Computed properties of ZrHfSi4 (C2/m)

ZrHfSi4 was derived from ZrTiSi4 (C2/m; itself made from TiSi2 by substitution) by replacing Ti by Hf.

The geometry is from r2SCAN (VASP, 450 eV cutoff) under symmetry constraints. Values from PBEsol (VASP) and the machine-learned potential SevenNet-0 follow a separate relaxation.

Computing times, on virtual CPUs of a shared Intel Xeon server
Method | k-points | One run
r2SCAN (VASP) | 8×8×4 | not given
r2SCAN (GPAW) | 8×8×4 | 11 min on 8 CPUs
PBEsol (VASP) | 8×8×4 | not given
LAK (VASP) | 8×8×4 | not given
SevenNet-0 | n/a | under 1 s on 1 CPU
One run is the wall time to compute the 12-atom cell from scratch, at fixed geometry with those k-points, plus any analysis of its bands, orbitals and charges, which differs between methods.

The density of states is a broadened average over interpolated bands, and can be 20% or more from the value at the Fermi level itself.

The crystal is monoclinic, C2/m (No. 12), with a = 14.752 Å, b = 3.662 Å, c = 7.315 Å, β = 90.0°. Its sites are Si 4i (0.5523, 0, 0.374), 4i (0.2496, 0, 0.374), 4i (0.4480, 0, 0.124), 4i (0.7494, 0, 0.124); Hf 4i (0.1061, 0, 0.125); Zr 4i (0.1059, 0, 0.625).

Formation energy (eV/atom): r2SCAN gives −0.607, PBEsol gives −0.712, SevenNet-0 gives −0.619
Volume per atom (Å³): r2SCAN gives 16.47, PBEsol gives 16.11, SevenNet-0 gives 16.65
Bulk modulus (GPa): SevenNet-0 gives 146
Density of states within 0.4 eV of E_F (states/eV per atom): r2SCAN gives 0.27, PBEsol gives 0.29

It has no band gap in r2SCAN, and the states at the Fermi level are mainly Zr d, Hf d and Si p.

At 0 K, SevenNet-0 finds no imaginary vibration in a supercell of 24 atoms.